Relaxed structures: Sn2HfGeN4

Shear strain was applied to Sn2HfGeN4 between [100] and [010]. The strain is the decrease of the right angle between them, in hundredths of a radian. Indices refer to the conventional cell of the ordered crystal (Cm). Only the atoms relaxed in the strained cells.

Sn2HfGeN4 (Cm), +1.2% shear strain between [100] and [010], relaxed in PBE (VASP):
8
Lattice="-4.7834 -2.9774 0.0002 -4.748 2.9202 0.0002 2.8657 0.0172 -4.5009" pbc="T T T"
N -3.151 -0.024 -4.314
Hf -1.136 -0.001 -3.965
Ge -4.133 -0.033 -2.751
N -5.426 -1.442 -2.63
N -5.415 1.376 -2.631
Sn -7.032 -0.026 -1.802
N -2.993 -0.026 -1.233
Sn -0.71 -0.005 -0.925

Sn2HfGeN4 (Cm), +2.4% shear strain between [100] and [010], relaxed in PBE (VASP):
8
Lattice="-4.8011 -3.006 0.0002 -4.7303 2.8916 0.0002 2.8657 0.0344 -4.5009" pbc="T T T"
N -3.15 -0.046 -4.314
Hf -1.136 -0.003 -3.965
Ge -4.133 -0.066 -2.751
N -5.431 -1.474 -2.631
N -5.411 1.344 -2.631
Sn -7.031 -0.051 -1.802
N -2.993 -0.054 -1.233
Sn -0.71 -0.009 -0.925

Sn2HfGeN4 (Cm), +3.6% shear strain between [100] and [010], relaxed in PBE (VASP):
8
Lattice="-4.8188 -3.0346 0.0002 -4.7126 2.863 0.0002 2.8657 0.0516 -4.5009" pbc="T T T"
N -3.15 -0.069 -4.314
Hf -1.136 -0.005 -3.965
Ge -4.134 -0.099 -2.751
N -5.436 -1.507 -2.631
N -5.406 1.311 -2.631
Sn -7.031 -0.077 -1.8
N -2.994 -0.08 -1.233
Sn -0.709 -0.014 -0.926
